Computed properties of In3GaAl2As6 (C222)

In3GaAl2As6 was built from In3GaAl2Sb6 (C222; itself made from InAlSb2 by substitution) by replacing Sb by As.

r2SCAN: meta-GGA DFT (VASP), gave the structure
G0W0@HSE06: many-body GW (VASP), at the r2SCAN geometry
PBEsol: plane-wave DFT (VASP), relaxed for itself

Computing times, on virtual CPUs of a shared Intel Xeon server
Method | k-points | One run
r2SCAN (VASP) | 5×5×5 | not given
r2SCAN (GPAW) | 5×5×5 | 12 min on 8 CPUs
PBEsol (VASP) | 5×5×5 | not given
LAK (VASP) | 5×5×5 | not given
MS0 (VASP) | 5×5×5 | not given
SCAN0 (VASP) | 3×3×3 | not given
HSE06 (VASP) | 3×3×3 | not given
G0W0@HSE06 (VASP) | 2×2×2 | not given
evGW@r2SCAN (VASP) | 2×2×2 | not given
One run is the wall time to compute the 12-atom cell from scratch, at fixed geometry with those k-points, plus any analysis of its bands, orbitals and charges, which differs between methods.

The G0W0@HSE06 gap is rough, as its basis and k-mesh aren't fully converged.

Property | r2SCAN | G0W0@HSE06 | PBEsol
Band gap (eV) | 0.90 | 1.37 | 0.37
Formation energy (eV/atom) | −0.467 | n/a | −0.281
Volume per atom (Å³) | 25.50 | n/a | 25.39
Harmonic-mean electron mass (m_e) | 0.065 | n/a | 0.032
Harmonic-mean hole mass (m_e) | 0.14 | n/a | 0.07

In r2SCAN the gap is direct; the valence edge is mainly As p; the conduction edge is mainly As s and In s. evGW@r2SCAN tends to overestimate gaps. The self-consistent evGW@r2SCAN in the program VASP gives a band gap of 1.30 eV. SCAN0 typically makes a semiconductor's gap 0.7 eV too wide. The hybrid SCAN0 in the program VASP disagrees on the band gap, giving 1.87 eV.

At 0 K, the machine-learned potential SevenNet-l3i5 finds no imaginary vibration in a supercell of 24 atoms.

data_In3GaAl2As6
_symmetry_space_group_name_H-M 'C222'
_symmetry_Int_Tables_number 21
_cell_length_a 5.876
_cell_length_b 17.628
_cell_length_c 5.908
_cell_angle_alpha 90
_cell_angle_beta 90
_cell_angle_gamma 90
loop_
_atom_site_label
_atom_site_fract_x
_atom_site_fract_y
_atom_site_fract_z
Al1 0 0.3333 0
Ga1 0 0 0
In1 0 0.1666 0.5
In2 0 0.5 0.5
As1 0.2496 0.5835 0.2292
As2 0.25 0.25 0.2287